Crystal record: ZrTa4Nb3N8 (P3m1)

The starting structure is that of NbN (P6_3/mmc), with 1/2 of the Nb replaced by Ta and 1/8 of the Nb replaced by Zr in one ordered arrangement.

How was it computed?
We optimised the atoms and lattice with plane-wave r2SCAN in our DFT code, keeping the symmetry. For comparison we relaxed it with PBEsol (our DFT code) and the machine-learned potential PET-OMat-S.

Computing times, on virtual CPUs of a shared AMD EPYC server
Method | k-points | One run
r2SCAN (our DFT code) | 11×11×1 | 43 s on 1 CPU
r2SCAN (VASP) | 11×11×1 | not given
PBEsol (our DFT code) | 11×11×1 | 29 s on 1 CPU
OFR2 (VASP) | 11×11×1 | not given
MS2 (VASP) | 11×11×1 | not given
HSE06 (our DFT code) | 10×10×1 | 58 s on 4 CPUs
PET-OMat-S | n/a | under 1 s on 1 CPU
One run is the wall time to compute the 16-atom cell from scratch, at fixed geometry with those k-points, plus any analysis of its bands, orbitals and charges, which differs between methods.

The density of states is a broadened average over interpolated bands, and can be 20% or more from the value at the Fermi level itself.

Where are the atoms?
The crystal is trigonal (P3m1). Its primitive cell in extended XYZ format, in Å:
16
Lattice="2.9797 0 0 -1.4899 2.5805 0 0 0 22.4121" pbc="T T T"
N 0 1.72 2.711
N 0 1.72 22.392
N 0 1.72 8.437
N 0 1.72 5.685
N 0 1.72 14.021
N 0 1.72 11.205
N 0 1.72 19.614
N 0 1.72 16.793
Zr 0 0 4.206
Nb 1.49 0.86 7.017
Nb 1.49 0.86 12.611
Nb 1.49 0.86 18.202
Ta 1.49 0.86 1.391
Ta 0 0 9.816
Ta 0 0 15.407
Ta 0 0 20.996

What does the calculation predict?
Formation energy (eV/atom): r2SCAN gives −1.342, PBEsol gives −1.351, PET-OMat-S gives −1.172
Bulk modulus (GPa): PBEsol gives 341, PET-OMat-S gives 325
Density of states within 0.4 eV of E_F (states/eV per atom): r2SCAN gives 0.23, PBEsol gives 0.25
Shear modulus (GPa): PBEsol gives 207, PET-OMat-S gives 166

With 15×15×2 k-points in place of 11×11×1, r2SCAN gives a density of states within 0.4 eV of E_F of 0.21 states/eV per atom.

What is known of its stability?
At 0 K, PBEsol finds no imaginary vibration at the zone centre.